Computed properties of ZnAl2PbO6 (P-6m2)

This crystal was derived from ZnIn2SnO6 (P-6m2; itself made from ScGaO3 by substitution) by replacing Sn by Pb, then replacing In by Al.

Structure relaxed by PBE in a DFT program. Relaxed separately: the machine-learned potential SevenNet-l3i5 and r2SCAN.

Computing times, on virtual CPUs of a shared Intel Xeon (Granite Rapids) server
Method | k-points | One run
PBE | 11×11×3 | 41 s on 1 CPU
r2SCAN | 11×11×3 | 40 s on 1 CPU
HSEsol | 6×6×2 | 2.2 min on 2 CPUs
SevenNet-l3i5 | n/a | under 1 s on 1 CPU
One run is the wall time to compute the 10-atom cell from scratch, at fixed geometry with those k-points, plus any analysis of its bands, orbitals and charges, which differs between methods.

A machine-learned potential finds that this structure, once disturbed, distorts and gains at least 416 meV per atom.

Property | Method and value
Formation energy (eV/atom) | PBE gives −1.432, SevenNet-l3i5 gives −1.475, r2SCAN gives −1.635
Volume per atom (Å³) | PBE gives 11.93, SevenNet-l3i5 gives 11.91, r2SCAN gives 11.51

It has no band gap in PBE.

At 0 K, SevenNet-l3i5 finds it unstable, with imaginary vibration at the zone centre (down to 234i cm⁻¹).

The crystal is hexagonal (P-6m2). Its primitive cell in fractional coordinates:
a, b, c = 3.417, 3.417, 11.795 Å; α, β, γ = 90°, 90°, 120°
O 0.6667 0.3333 0.3212
O 0 0 0.5
O 0.6667 0.3333 0.6788
O 0 0 0
O 0.3333 0.6667 0.8177
O 0.3333 0.6667 0.1823
Zn 0.6667 0.3333 0.5
Al 0 0 0.2778
Al 0 0 0.7222
Pb 0.3333 0.6667 0

Al has 7 O at 2.04 to 2.62 Å; Zn has 5 O at 1.97 to 2.11 Å; Pb has 5 O at 1.97 to 2.15 Å.